Crystal record: VMo2B6 (R-3m)

This crystal was derived from VB2 (P6/mmm) by replacing 66.7% of the V by Mo in an ordered pattern.

How was it computed?
The geometry is from PBEsol (VASP, 520 eV cutoff) under symmetry constraints. Values from the machine-learned potential PET-OMAD-S and PBE (Quantum ESPRESSO) follow a separate relaxation.

Computing times, on virtual CPUs of a shared server
Method | k-points | One run
PBEsol (VASP) | 8×8×8 | not given
PBE (Quantum ESPRESSO) | 8×8×8 | 90 s on 2 CPUs
r2SCAN (VASP) | 8×8×8 | not given
PET-OMAD-S | n/a | under 1 s on 1 CPU
One run is the wall time to compute the 9-atom cell from scratch, at fixed geometry with those k-points, plus any analysis of its bands, orbitals and charges, which differs between methods.

PBEsol: This metal's shear constants change too much with the k-mesh or smearing to give. The density of states is a broadened average over interpolated bands, and can be 20% or more from the value at the Fermi level itself.

Where are the atoms?
data_VMo2B6
_symmetry_space_group_name_H-M 'R-3m'
_symmetry_Int_Tables_number 166
_cell_length_a 5.244
_cell_length_b 5.244
_cell_length_c 9.461
_cell_angle_alpha 90
_cell_angle_beta 90
_cell_angle_gamma 120
loop_
_atom_site_label
_atom_site_fract_x
_atom_site_fract_y
_atom_site_fract_z
B1 0 0.3346 0
Mo1 0 0 0.1682
V1 0 0 0.5

What does the calculation predict?
Method | Formation energy (eV/atom) | Volume per atom (Å³) | Bulk modulus (GPa) | Density of states within 0.4 eV of E_F (states/eV per atom)
PBEsol | −0.484 | 8.35 | 311 | 0.47
PET-OMAD-S | −0.480 | 8.33 | 246 | n/a
PBE | −0.436 | 8.50 | n/a | 0.50

It has no band gap in PBEsol, and the states at the Fermi level are mainly Mo d and V d.

What is known of its stability?
At 0 K, PBEsol finds no imaginary vibration at the zone centre.